Relaxed structures: CaSnSe2

In CaSnSe2, every Se atom was replaced by S or Te. Each began in the structure of CaSnSe2, and the atoms and the lattice relaxed within its symmetry.

CaSnSe2 (P4/mmm), relaxed in OFR2 (VASP):
{"group": "P4/mmm", "cell": {"a": 4.189, "c": 5.919}, "sites": [["Ca", "1a", 0, 0, 0], ["Se", "1b", 0, 0, 0.5], ["Se", "1c", 0.5, 0.5, 0], ["Sn", "1d", 0.5, 0.5, 0.5]]}

CaSnSe2 (P4/mmm), relaxed in SCAN (VASP):
{"group": "P4/mmm", "cell": {"a": 4.224, "c": 5.963}, "sites": [["Ca", "1a", 0, 0, 0], ["Se", "1b", 0, 0, 0.5], ["Se", "1c", 0.5, 0.5, 0], ["Sn", "1d", 0.5, 0.5, 0.5]]}

CaSnSe2 (P4/mmm), relaxed in HISS (our DFT code):
{"group": "P4/mmm", "cell": {"a": 4.228, "c": 5.978}, "sites": [["Ca", "1a", 0, 0, 0], ["Se", "1b", 0, 0, 0.5], ["Se", "1c", 0.5, 0.5, 0], ["Sn", "1d", 0.5, 0.5, 0.5]]}

CaSnS2 (P4/mmm), relaxed in OFR2 (VASP):
{"group": "P4/mmm", "cell": {"a": 4.034, "c": 5.703}, "sites": [["Ca", "1a", 0, 0, 0], ["S", "1b", 0, 0, 0.5], ["S", "1c", 0.5, 0.5, 0], ["Sn", "1d", 0.5, 0.5, 0.5]]}

CaSnS2 (P4/mmm), relaxed in SCAN (VASP):
{"group": "P4/mmm", "cell": {"a": 4.068, "c": 5.741}, "sites": [["Ca", "1a", 0, 0, 0], ["S", "1b", 0, 0, 0.5], ["S", "1c", 0.5, 0.5, 0], ["Sn", "1d", 0.5, 0.5, 0.5]]}

CaSnS2 (P4/mmm), relaxed in HISS (our DFT code):
{"group": "P4/mmm", "cell": {"a": 4.069, "c": 5.75}, "sites": [["Ca", "1a", 0, 0, 0], ["S", "1b", 0, 0, 0.5], ["S", "1c", 0.5, 0.5, 0], ["Sn", "1d", 0.5, 0.5, 0.5]]}

CaSnS2 (P4/mmm), relaxed in LDA (CP2K):
{"group": "P4/mmm", "cell": {"a": 3.997, "c": 5.649}, "sites": [["Ca", "1a", 0, 0, 0], ["S", "1b", 0, 0, 0.5], ["S", "1c", 0.5, 0.5, 0], ["Sn", "1d", 0.5, 0.5, 0.5]]}

CaSnTe2 (P4/mmm), relaxed in OFR2 (VASP):
{"group": "P4/mmm", "cell": {"a": 4.463, "c": 6.304}, "sites": [["Ca", "1a", 0, 0, 0], ["Sn", "1d", 0.5, 0.5, 0.5], ["Te", "1b", 0, 0, 0.5], ["Te", "1c", 0.5, 0.5, 0]]}

CaSnTe2 (P4/mmm), relaxed in SCAN (VASP):
{"group": "P4/mmm", "cell": {"a": 4.504, "c": 6.355}, "sites": [["Ca", "1a", 0, 0, 0], ["Sn", "1d", 0.5, 0.5, 0.5], ["Te", "1b", 0, 0, 0.5], ["Te", "1c", 0.5, 0.5, 0]]}

CaSnTe2 (P4/mmm), relaxed in HISS (our DFT code):
{"group": "P4/mmm", "cell": {"a": 4.506, "c": 6.38}, "sites": [["Ca", "1a", 0, 0, 0], ["Sn", "1d", 0.5, 0.5, 0.5], ["Te", "1b", 0, 0, 0.5], ["Te", "1c", 0.5, 0.5, 0]]}

CaSnS2 (P4/mmm), held on the lattice of CaSnSe2, relaxed in r2SCAN (our DFT code):
{"group": "P4/mmm", "cell": {"a": 4.232, "c": 5.979}, "sites": [["Ca", "1a", 0, 0, 0], ["S", "1b", 0, 0, 0.5], ["S", "1c", 0.5, 0.5, 0], ["Sn", "1d", 0.5, 0.5, 0.5]]}

CaSnS2 (P4/mmm), held on the lattice of CaSnSe2, relaxed in PBEsol (our DFT code):
{"group": "P4/mmm", "cell": {"a": 4.185, "c": 5.913}, "sites": [["Ca", "1a", 0, 0, 0], ["S", "1b", 0, 0, 0.5], ["S", "1c", 0.5, 0.5, 0], ["Sn", "1d", 0.5, 0.5, 0.5]]}

CaSnS2 (P4/mmm), held on the lattice of CaSnSe2, relaxed in OFR2 (VASP):
{"group": "P4/mmm", "cell": {"a": 4.19, "c": 5.919}, "sites": [["Ca", "1a", 0, 0, 0], ["S", "1b", 0, 0, 0.5], ["S", "1c", 0.5, 0.5, 0], ["Sn", "1d", 0.5, 0.5, 0.5]]}

CaSnS2 (P4/mmm), held on the lattice of CaSnSe2, relaxed in SCAN (VASP):
{"group": "P4/mmm", "cell": {"a": 4.224, "c": 5.964}, "sites": [["Ca", "1a", 0, 0, 0], ["S", "1b", 0, 0, 0.5], ["S", "1c", 0.5, 0.5, 0], ["Sn", "1d", 0.5, 0.5, 0.5]]}

CaSnS2 (P4/mmm), held on the lattice of CaSnSe2, relaxed in HISS (our DFT code):
{"group": "P4/mmm", "cell": {"a": 4.228, "c": 5.979}, "sites": [["Ca", "1a", 0, 0, 0], ["S", "1b", 0, 0, 0.5], ["S", "1c", 0.5, 0.5, 0], ["Sn", "1d", 0.5, 0.5, 0.5]]}

CaSnS2 (P4/mmm), held on the lattice of CaSnSe2, relaxed in LDA (CP2K):
{"group": "P4/mmm", "cell": {"a": 4.15, "c": 5.863}, "sites": [["Ca", "1a", 0, 0, 0], ["S", "1b", 0, 0, 0.5], ["S", "1c", 0.5, 0.5, 0], ["Sn", "1d", 0.5, 0.5, 0.5]]}
